Relaxed structures: InBN2

Hydrostatic pressure was applied to InBN2. The atoms and the lattice relaxed at each pressure.

InBN2 (R3m), at 2 GPa, relaxed in PBE (VASP):
{"group": "R3m", "cell": {"a": 3.075, "c": 15.586}, "sites": [["B", "3a", 0, 0, 0.1178], ["In", "3a", 0, 0, 0.622], ["N", "3a", 0, 0, 0.0248], ["N", "3a", 0, 0, 0.4853]]}

InBN2 (R3m), at 4 GPa, relaxed in PBE (VASP):
{"group": "R3m", "cell": {"a": 3.059, "c": 15.562}, "sites": [["B", "3a", 0, 0, 0.118], ["In", "3a", 0, 0, 0.6218], ["N", "3a", 0, 0, 0.025], ["N", "3a", 0, 0, 0.4852]]}

InBN2 (R3m), at 8 GPa, relaxed in PBE (VASP):
{"group": "R3m", "cell": {"a": 3.03, "c": 15.516}, "sites": [["B", "3a", 0, 0, 0.1183], ["In", "3a", 0, 0, 0.6213], ["N", "3a", 0, 0, 0.0252], ["N", "3a", 0, 0, 0.4851]]}
